Magnetic moments of ScNiB4 (Pbam)

The starting structure is Materials Project mp-21081.

VASP relaxed the atoms and the lattice in PBE, with PBE PAW potentials (B, Sc_sv, Ni_pv), a 520 eV cutoff, Gaussian smearing of 0.1 eV and 5×3×8 k-points along the computed cell's own vectors. The spins are collinear and spin–orbit coupling is left out, so no moment has an orbital part. An atom's moment is the part within a sphere round it, so the atoms' moments needn't add up to the cell's.

Computing times, on virtual CPUs of a shared server
Method | k-points | Work | Runs | Total CPU time
PBE (VASP) | 5×3×8 | 1 cell of 24 atoms, relaxed | 4 | 1.8 h
A total includes any relaxation, mostly from another method's geometry, and further runs for band edges, spin states, other properties or references, whose cells and meshes can differ.

The PBE formation energy is against the pure elements, each relaxed by the same method, and has no fitted corrections. In a test on known compounds, such values lay typically 0.05 eV per atom from measured enthalpies, and over 0.18 in one case of ten. It doesn't show whether the crystal is stable against other compounds.

The crystal is orthorhombic, Pbam (No. 55), with a = 5.782 Å, b = 11.222 Å, c = 3.251 Å. These and the sites are of the conventional cell, and the computed one has 24 atoms.

Element | Site | Position | Spin moment in PBE (μB)
B | 4h | 0.2893, 0.3133, 1/2 | 0.00
B | 4h | 0.3662, 0.4674, 1/2 | 0.00
B | 4h | 0.3841, 0.0490, 1/2 | 0.00
B | 4h | 0.4791, 0.1939, 1/2 | 0.00
Sc | 4g | 0.1271, 0.1506, 0 | 0.00
Ni | 4g | 0.1354, 0.4112, 0 | 0.00

Property | Method and value
Net spin moment of the 24-atom cell | PBE gives 0.00 μB
Formation energy | PBE gives −0.564 eV/atom
Volume | PBE gives 8.79 Å³ per atom

In PBE the state given has no atom with a moment of 0.1 μB or more, and no gap or one of under 0.1 eV. Its spins started with sizes of 1.5 μB on Ni. The crystal was first relaxed from a start with parallel spins, and two other patterns of signs were then tried at that geometry. Both ended with much the same moments as the first. An order that wasn't tried may lie lower. The relaxation kept the symmetry of the atoms and their starting spins. Any distortions of under 0.02 Å were then averaged out.

The measured lattice constant a is 5.7853 Å (Crystallography Open Database entry 1511495, 1988), while PBE gives 5.782 Å. The measured lattice constant b is 11.208 Å (Crystallography Open Database entry 1511495, 1988), while PBE gives 11.222 Å. The measured lattice constant c is 3.2737 Å (Crystallography Open Database entry 1511495, 1988), while PBE gives 3.251 Å.